Relaxed structures: Y6Sb2AsTe3

One point defect at a time was put into Y6Sb2AsTe3: Y vacancy (next to 3 Sb and 3 Te); Te vacancy (site 2 of 2). The perfect cell has 36 atoms. Its lattice was held, and the atoms relaxed.

Y6Sb2AsTe3 (P-1), relaxed in r2SCAN:
{"group": "P-1", "cell": {"a": 4.313, "b": 8.713, "c": 9.723, "alpha": 103.34, "beta": 102.81, "gamma": 90.0}, "sites": [["As", "1a", 0, 0, 0], ["Sb", "2i", 0.3337, 0.6679, 0.6671], ["Te", "1c", 0, 0.5, 0], ["Te", "2i", 0.331, 0.1652, 0.6616], ["Y", "2i", 0.1543, 0.083, 0.3091], ["Y", "2i", 0.1677, 0.5758, 0.3356], ["Y", "2i", 0.4991, 0.7761, 0.9974]]}

Y6Sb2AsTe3 (P-1), relaxed in PBEsol:
{"group": "P-1", "cell": {"a": 4.253, "b": 8.589, "c": 9.579, "alpha": 103.22, "beta": 102.83, "gamma": 90.0}, "sites": [["As", "1a", 0, 0, 0], ["Sb", "2i", 0.334, 0.6676, 0.6675], ["Te", "1c", 0, 0.5, 0], ["Te", "2i", 0.3303, 0.1646, 0.6599], ["Y", "2i", 0.1548, 0.0824, 0.3103], ["Y", "2i", 0.1674, 0.5775, 0.3352], ["Y", "2i", 0.4999, 0.7747, 0.999]]}

A neutral Y vacancy (next to 3 Sb and 3 Te) in Y6Sb2AsTe3 (P-1), 36-atom cell, relaxed in r2SCAN:
35
Lattice="-2.0635 4.3128 8.4652 -7.4176 2.1564 -8.4677 -9.4812 -6.4691 -0.0025" pbc="T T T"
Te -10.942 -0.004 -7.064
Sb -14.445 -2.214 -5.634
Y -11.527 -2.182 -4.882
Te -8.422 2.157 -4.232
Y -14.905 -0.056 -3.61
Sb -12.004 -4.313 -2.819
Sb -11.939 -0.003 -2.813
Y -9.057 -4.314 -1.931
Y -9.002 0.025 -1.947
Y -9.007 4.286 -1.938
Te -15.425 -2.177 -1.428
Te -5.95 0.021 -1.4
Y -12.3 -2.179 -0.739
Y -2.82 0.023 -0.728
Y -12.27 2.156 -0.714
As -9.484 -2.156 -0.008
As -9.478 2.162 0.002
Y -6.676 -2.155 0.711
Y -16.16 -0.027 0.709
Y -6.672 2.183 0.704
Te -13.007 -0.006 1.391
Te -3.522 2.167 1.416
Y -9.893 -4.333 1.946
Y -9.907 0.005 1.909
Y -9.894 4.329 1.95
Sb -7.006 0.009 2.826
Sb -7.035 4.37 2.855
Y -13.591 -2.132 3.592
Y -4.025 0.001 3.591
Te -10.525 -2.15 4.22
Te -10.526 2.149 4.222
Y -7.486 2.213 4.879
Sb -4.523 2.159 5.657
Te -8.008 -0.006 7.042
As -2.068 4.306 8.454

A neutral Y vacancy (next to 3 Sb and 3 Te) in Y6Sb2AsTe3 (P-1), 36-atom cell, relaxed in PBEsol:
35
Lattice="-2.0245 4.2529 8.3468 -7.3154 2.1264 -8.3586 -9.3398 -6.3793 -0.0118" pbc="T T T"
Te -10.799 -0.002 -6.981
Sb -14.243 -2.224 -5.549
Y -11.345 -2.149 -4.84
Te -8.253 2.128 -4.171
Y -14.691 -0.053 -3.571
Sb -11.882 -4.253 -2.806
Sb -11.76 -0.003 -2.789
Y -8.934 -4.255 -1.931
Y -8.859 0.021 -1.93
Y -8.863 4.231 -1.927
Te -15.178 -2.187 -1.457
Te -5.852 0.048 -1.389
Y -12.123 -2.147 -0.729
Y -2.786 0.022 -0.71
Y -12.1 2.125 -0.71
As -9.339 -2.126 -0.018
As -9.337 2.132 -0.004
Y -6.566 -2.135 0.695
Y -15.905 -0.037 0.652
Y -6.565 2.173 0.708
Te -12.822 -0.007 1.356
Te -3.481 2.136 1.394
Y -9.761 -4.27 1.908
Y -9.766 0.003 1.886
Y -9.764 4.269 1.916
Sb -6.887 0.01 2.784
Sb -6.939 4.356 2.848
Y -13.371 -2.105 3.517
Y -3.934 0.001 3.534
Te -10.364 -2.121 4.151
Te -10.365 2.119 4.155
Y -7.379 2.182 4.817
Sb -4.449 2.128 5.574
Te -7.882 -0.006 6.931
As -2.029 4.247 8.331

A neutral Te vacancy (site 2 of 2) in Y6Sb2AsTe3 (P-1), 36-atom cell, relaxed in r2SCAN:
35
Lattice="-2.0635 4.3128 8.4652 -7.4176 2.1564 -8.4677 -9.4812 -6.4691 -0.0025" pbc="T T T"
Te -10.96 -0.02 -7.084
Sb -14.41 -2.167 -5.668
Y -11.45 -2.176 -4.91
Te -8.452 2.152 -4.235
Y -14.911 -0.008 -3.598
Y -5.41 2.165 -3.592
Sb -11.942 -4.282 -2.791
Sb -11.953 -0.024 -2.848
Y -9.028 -4.306 -1.903
Y -9.066 -0.009 -1.893
Y -9.025 4.321 -1.914
Te -15.395 -2.148 -1.388
Te -5.937 0.005 -1.399
Y -12.259 -2.117 -0.671
Y -2.756 0.012 -0.684
Y -12.258 2.117 -0.709
As -9.483 -2.158 0.005
As -18.948 -0.001 0.004
As -9.484 2.163 -0.003
Y -6.713 -2.171 0.696
Y -16.198 0.002 0.689
Y -6.715 2.163 0.701
Te -3.545 2.183 1.411
Y -9.917 -4.3 1.903
Y -9.988 -0.001 1.889
Y -9.915 4.302 1.904
Sb -7.055 -0.002 2.791
Sb -6.99 4.321 2.808
Y -13.526 -2.146 3.61
Y -4.073 -0.005 3.56
Te -10.514 -2.146 4.227
Te -10.512 2.151 4.227
Y -7.495 2.153 4.88
Sb -4.528 2.148 5.663
Te -7.976 -0.016 7.073

A neutral Te vacancy (site 2 of 2) in Y6Sb2AsTe3 (P-1), 36-atom cell, relaxed in PBEsol:
35
Lattice="-2.0245 4.2529 8.3468 -7.3154 2.1264 -8.3586 -9.3398 -6.3793 -0.0118" pbc="T T T"
Te -10.817 -0.021 -7.003
Sb -14.206 -2.135 -5.601
Y -11.28 -2.157 -4.873
Te -8.334 2.121 -4.189
Y -14.701 -0.007 -3.547
Y -5.347 2.135 -3.536
Sb -11.77 -4.217 -2.757
Sb -11.769 -0.031 -2.828
Y -8.878 -4.247 -1.901
Y -8.908 -0.009 -1.891
Y -8.874 4.26 -1.908
Te -15.156 -2.12 -1.381
Te -5.833 0.006 -1.379
Y -12.093 -2.086 -0.664
Y -2.727 0.011 -0.668
Y -12.089 2.09 -0.715
As -9.345 -2.125 -0.006
As -18.661 0.001 -0.014
As -9.346 2.128 -0.014
Y -6.6 -2.141 0.673
Y -15.942 0.001 0.661
Y -6.602 2.134 0.679
Te -3.504 2.154 1.387
Y -9.785 -4.239 1.879
Y -9.84 -0.001 1.867
Y -9.783 4.241 1.876
Sb -6.95 -0.003 2.748
Sb -6.888 4.26 2.767
Y -13.318 -2.106 3.539
Y -4.005 -0.005 3.492
Te -10.354 -2.117 4.159
Te -10.352 2.122 4.157
Y -7.389 2.123 4.82
Sb -4.452 2.121 5.576
Te -7.841 -0.015 6.971
